Relaxed structures: NaZn4As3

In NaZn4As3, every Na atom was replaced by Li, Ag or Hg. Each began in the structure of NaZn4As3, and the atoms and the lattice relaxed within its symmetry.

NaZn4As3 (R-3m), relaxed in PBEsol (VASP):
{"group": "R-3m", "cell": {"a": 4.12, "c": 32.538}, "sites": [["As", "3b", 0, 0, 0.5], ["As", "6c", 0, 0, 0.2741], ["Na", "3a", 0, 0, 0], ["Zn", "6c", 0, 0, 0.1992], ["Zn", "6c", 0, 0, 0.4106]]}

NaZn4As3 (R-3m), relaxed in r2SCAN (VASP):
{"group": "R-3m", "cell": {"a": 4.136, "c": 32.788}, "sites": [["As", "3b", 0, 0, 0.5], ["As", "6c", 0, 0, 0.2739], ["Na", "3a", 0, 0, 0], ["Zn", "6c", 0, 0, 0.1993], ["Zn", "6c", 0, 0, 0.408]]}

LiZn4As3 (R-3m), unstable to distortion according to a learned potential, relaxed in PBEsol (VASP):
{"group": "R-3m", "cell": {"a": 4.094, "c": 30.624}, "sites": [["As", "3b", 0, 0, 0.5], ["As", "6c", 0, 0, 0.2817], ["Li", "3a", 0, 0, 0], ["Zn", "6c", 0, 0, 0.2018], ["Zn", "6c", 0, 0, 0.4053]]}

LiZn4As3 (R-3m), unstable to distortion according to a learned potential, relaxed in r2SCAN (VASP):
{"group": "R-3m", "cell": {"a": 4.112, "c": 31.178}, "sites": [["As", "3b", 0, 0, 0.5], ["As", "6c", 0, 0, 0.28], ["Li", "3a", 0, 0, 0], ["Zn", "6c", 0, 0, 0.2013], ["Zn", "6c", 0, 0, 0.4035]]}

AgZn4As3 (R-3m), unstable to distortion according to a learned potential, relaxed in r2SCAN (VASP):
{"group": "R-3m", "cell": {"a": 4.136, "c": 31.622}, "sites": [["Ag", "3a", 0, 0, 0], ["As", "3b", 0, 0, 0.5], ["As", "6c", 0, 0, 0.2785], ["Zn", "6c", 0, 0, 0.2005], ["Zn", "6c", 0, 0, 0.4025]]}

HgZn4As3 (R-3m), held on the lattice of NaZn4As3, relaxed in PBEsol (VASP):
{"group": "R-3m", "cell": {"a": 4.12, "c": 32.538}, "sites": [["As", "3b", 0, 0, 0.5], ["As", "6c", 0, 0, 0.2759], ["Hg", "3a", 0, 0, 0], ["Zn", "6c", 0, 0, 0.2001], ["Zn", "6c", 0, 0, 0.4135]]}

HgZn4As3 (R-3m), held on the lattice of NaZn4As3, relaxed in r2SCAN (VASP):
{"group": "R-3m", "cell": {"a": 4.137, "c": 32.78}, "sites": [["As", "3b", 0, 0, 0.5], ["As", "6c", 0, 0, 0.2737], ["Hg", "3a", 0, 0, 0], ["Zn", "6c", 0, 0, 0.199], ["Zn", "6c", 0, 0, 0.4114]]}
